Relaxed structures: Nb3MoN4

One point defect at a time was put into Nb3MoN4: N vacancy (next to 6 Nb); N vacancy (next to 3 Mo and 3 Nb); Mo-on-Nb antisite (site 2 of 2). The perfect cell has 32 atoms. Its lattice was held, and the atoms relaxed.

A neutral N vacancy (next to 6 Nb) in Nb3MoN4 (P-6m2), 32-atom cell, relaxed in r2SCAN (VASP):
{"group": "P3m1", "cell": {"a": 5.909, "c": 11.124}, "sites": [["Mo", "1c", "2/3", "1/3", 0.4993], ["Mo", "3d", 0.1665, 0.333, 0.499], ["N", "1a", 0, 0, 0.3757], ["N", "1a", 0, 0, 0.6207], ["N", "1a", 0, 0, 0.876], ["N", "3d", 0.001, 0.5005, 0.6212], ["N", "3d", 0.0019, 0.5009, 0.38], ["N", "3d", 0.5, 0, 0.126], ["N", "3d", 0.5018, 0.0036, 0.8736], ["Nb", "1b", "1/3", "2/3", 0.2492], ["Nb", "1b", "1/3", "2/3", 0.7512], ["Nb", "1c", "2/3", "1/3", 0.0016], ["Nb", "3d", 0.1675, 0.335, 0.0028], ["Nb", "3d", 0.3336, 0.1668, 0.7497], ["Nb", "3d", 0.3342, 0.1671, 0.2477]]}

A neutral N vacancy (next to 6 Nb) in Nb3MoN4 (P-6m2), 32-atom cell, relaxed in PBEsol (VASP):
{"group": "P3m1", "cell": {"a": 5.89, "c": 10.948}, "sites": [["Mo", "1a", 0, 0, 0.4983], ["Mo", "3d", 0.0004, 0.5002, 0.4988], ["N", "1b", "1/3", "2/3", 0.375], ["N", "1b", "1/3", "2/3", 0.6211], ["N", "1b", "1/3", "2/3", 0.8764], ["N", "3d", 0.3296, 0.1648, 0.8734], ["N", "3d", 0.3333, 0.1667, 0.1262], ["N", "3d", 0.3341, 0.1671, 0.6216], ["N", "3d", 0.3366, 0.1683, 0.3797], ["Nb", "1a", 0, 0, 0.0018], ["Nb", "1c", "2/3", "1/3", 0.249], ["Nb", "1c", "2/3", "1/3", 0.7513], ["Nb", "3d", 0.1659, 0.3318, 0.2481], ["Nb", "3d", 0.1666, 0.3331, 0.7496], ["Nb", "3d", 0.501, 0.002, 0.0028]]}

A neutral Mo-on-Nb antisite (site 2 of 2) in Nb3MoN4 (P-6m2), 32-atom cell, relaxed in r2SCAN (VASP):
{"group": "P-6m2", "cell": {"a": 5.909, "c": 11.124}, "sites": [["Mo", "1a", 0, 0, 0], ["Mo", "1b", 0, 0, 0.5], ["Mo", "3k", 0.0004, 0.5002, 0.5], ["N", "2h", "1/3", "2/3", 0.1258], ["N", "2h", "1/3", "2/3", 0.3787], ["N", "6n", 0.331, 0.1655, 0.1249], ["N", "6n", 0.3333, 0.1667, 0.3787], ["Nb", "2i", "2/3", "1/3", 0.2516], ["Nb", "3j", 0.5008, 0.0017, 0], ["Nb", "6n", 0.1668, 0.3337, 0.2512]]}

A neutral Mo-on-Nb antisite (site 2 of 2) in Nb3MoN4 (P-6m2), 32-atom cell, relaxed in PBEsol (VASP):
{"group": "P-6m2", "cell": {"a": 5.89, "c": 10.948}, "sites": [["Mo", "1a", 0, 0, 0], ["Mo", "1b", 0, 0, 0.5], ["Mo", "3k", 0.0001, 0.5001, 0.5], ["N", "2h", "1/3", "2/3", 0.126], ["N", "2h", "1/3", "2/3", 0.3784], ["N", "6n", 0.3306, 0.1653, 0.125], ["N", "6n", 0.3333, 0.1666, 0.3785], ["Nb", "2i", "2/3", "1/3", 0.2518], ["Nb", "3j", 0.5006, 0.0011, 0], ["Nb", "6n", 0.1668, 0.3337, 0.2514]]}
